Relaxed structures: FePt2Ni

In FePt2Ni, one Ni atom in 8 was replaced by Cd or In. All runs used one cell of 32 atoms, in which the atoms and the lattice relaxed.

FePt2Ni (P4/mmm), spin-polarized, relaxed in HSE06:
{"group": "P4/mmm", "cell": {"a": 3.886, "c": 3.649}, "sites": [["Fe", "1a", 0, 0, 0], ["Ni", "1c", 0.5, 0.5, 0], ["Pt", "2e", 0, 0.5, 0.5]]}

Cd substituting for Ni in FePt2Ni (P4/mmm), 1 in 8, spin-polarized, relaxed in r2SCAN:
{"group": "I4/mmm", "cell": {"a": 7.767, "c": 14.634}, "sites": [["Cd", "2b", 0, 0, 0.5], ["Fe", "8f", 0.25, 0.25, 0.25], ["Fe", "8h", 0.2418, 0.2418, 0], ["Ni", "2a", 0, 0, 0], ["Ni", "4c", 0, 0.5, 0], ["Ni", "4d", 0, 0.5, 0.25], ["Ni", "4e", 0, 0, 0.2505], ["Pt", "16n", 0, 0.2492, 0.1257], ["Pt", "16n", 0, 0.2553, 0.3714]]}

Cd substituting for Ni in FePt2Ni (P4/mmm), 1 in 8, spin-polarized, relaxed in PBEsol:
{"group": "I4/mmm", "cell": {"a": 7.668, "c": 14.642}, "sites": [["Cd", "2b", 0, 0, 0.5], ["Fe", "8f", 0.25, 0.25, 0.25], ["Fe", "8h", 0.242, 0.242, 0], ["Ni", "2a", 0, 0, 0], ["Ni", "4c", 0, 0.5, 0], ["Ni", "4d", 0, 0.5, 0.25], ["Ni", "4e", 0, 0, 0.2503], ["Pt", "16n", 0, 0.2494, 0.1256], ["Pt", "16n", 0, 0.2552, 0.3715]]}

Cd substituting for Ni in FePt2Ni (P4/mmm), 1 in 8, spin-polarized, relaxed in HSE06:
{"group": "I4/mmm", "cell": {"a": 7.83, "c": 14.646}, "sites": [["Cd", "2b", 0, 0, 0.5], ["Fe", "8f", 0.25, 0.25, 0.25], ["Fe", "8h", 0.2409, 0.2409, 0], ["Ni", "2a", 0, 0, 0], ["Ni", "4c", 0, 0.5, 0], ["Ni", "4d", 0, 0.5, 0.25], ["Ni", "4e", 0, 0, 0.2515], ["Pt", "16n", 0, 0.248, 0.126], ["Pt", "16n", 0, 0.2554, 0.3725]]}

In substituting for Ni in FePt2Ni (P4/mmm), 1 in 8, spin-polarized, relaxed in r2SCAN:
{"group": "I4/mmm", "cell": {"a": 7.771, "c": 14.643}, "sites": [["Fe", "8f", 0.25, 0.25, 0.25], ["Fe", "8h", 0.239, 0.239, 0.5], ["In", "2a", 0, 0, 0], ["Ni", "2b", 0, 0, 0.5], ["Ni", "4c", 0, 0.5, 0], ["Ni", "4d", 0, 0.5, 0.25], ["Ni", "4e", 0, 0, 0.2493], ["Pt", "16n", 0, 0.2494, 0.3737], ["Pt", "16n", 0, 0.2554, 0.1277]]}

In substituting for Ni in FePt2Ni (P4/mmm), 1 in 8, spin-polarized, relaxed in PBEsol:
{"group": "I4/mmm", "cell": {"a": 7.685, "c": 14.609}, "sites": [["Fe", "8f", 0.25, 0.25, 0.25], ["Fe", "8h", 0.2396, 0.2396, 0.5], ["In", "2a", 0, 0, 0], ["Ni", "2b", 0, 0, 0.5], ["Ni", "4c", 0, 0.5, 0], ["Ni", "4d", 0, 0.5, 0.25], ["Ni", "4e", 0, 0, 0.2495], ["Pt", "16n", 0, 0.2494, 0.3738], ["Pt", "16n", 0, 0.2555, 0.1278]]}

In substituting for Ni in FePt2Ni (P4/mmm), 1 in 8, spin-polarized, relaxed in HSE06:
{"group": "I4/mmm", "cell": {"a": 7.835, "c": 14.65}, "sites": [["Fe", "8f", 0.25, 0.25, 0.25], ["Fe", "8h", 0.2383, 0.2383, 0], ["In", "2b", 0, 0, 0.5], ["Ni", "2a", 0, 0, 0], ["Ni", "4c", 0, 0.5, 0], ["Ni", "4d", 0, 0.5, 0.25], ["Ni", "4e", 0, 0, 0.2517], ["Pt", "16n", 0, 0.2483, 0.1265], ["Pt", "16n", 0, 0.2557, 0.3737]]}
